Relaxed structures: CdHgZn6S8

Shear strain was applied to CdHgZn6S8 between [11-20] and [1-100]. The strain is the decrease of the right angle between them, in hundredths of a radian. Indices refer to the conventional cell of the ordered crystal (P3m1). Only the atoms relaxed in the strained cells.

CdHgZn6S8 (P3m1), +2.25% shear strain between [11-20] and [1-100], relaxed in PBEsol (VASP):
16
Lattice="1.966 3.3618 0 1.8908 -3.3184 0 0 0 -25.5857" pbc="T T T"
S 1.908 1.137 -24.911
Zn 1.925 1.133 -22.589
S 0.003 -0.002 -21.84
Zn 0.014 -0.002 -19.521
S 1.948 -1.093 -18.786
Hg 1.946 -1.091 -16.286
S 3.854 0.044 -15.131
Cd 3.84 0.044 -12.639
S 1.897 1.136 -11.568
Zn 1.924 1.133 -9.257
S 0.002 -0.002 -8.516
Zn 0.014 -0.001 -6.2
S 1.949 -1.092 -5.456
Zn 1.932 -1.089 -3.134
S 3.854 0.046 -2.385
Zn 3.843 0.045 -0.069

CdHgZn6S8 (P3m1), +4.5% shear strain between [11-20] and [1-100], relaxed in PBEsol (VASP):
16
Lattice="2.0036 3.3835 0 1.8533 -3.2967 0 0 0 -25.5857" pbc="T T T"
S 1.884 1.161 -24.911
Zn 1.922 1.153 -22.589
S 0.006 -0.004 -21.84
Zn 0.029 -0.005 -19.521
S 1.969 -1.075 -18.785
Hg 1.967 -1.071 -16.285
S 3.855 0.087 -15.131
Cd 3.823 0.092 -12.639
S 1.866 1.163 -11.568
Zn 1.921 1.154 -9.258
S 0.004 -0.003 -8.517
Zn 0.03 -0.003 -6.201
S 1.971 -1.073 -5.456
Zn 1.932 -1.065 -3.134
S 3.849 0.091 -2.385
Zn 3.825 0.091 -0.07

CdHgZn6S8 (P3m1), +6.75% shear strain between [11-20] and [1-100], relaxed in PBEsol (VASP):
16
Lattice="2.0411 3.4052 0 1.8157 -3.275 0 0 0 -25.5857" pbc="T T T"
S 1.859 1.183 -24.91
Zn 1.923 1.177 -22.589
S 0.012 -0.003 -21.839
Zn 0.051 -0.008 -19.521
S 1.997 -1.058 -18.784
Hg 1.996 -1.054 -16.284
S 0.007 -0.001 -15.131
Cd 3.803 0.144 -12.638
S 1.832 1.194 -11.568
Zn 1.909 1.181 -9.259
S 1.815 -3.274 -8.517
Zn 0.042 -0.005 -6.202
S 1.989 -1.054 -5.456
Zn 1.931 -1.049 -3.135
S 3.842 0.13 -2.386
Zn 3.805 0.133 -0.07
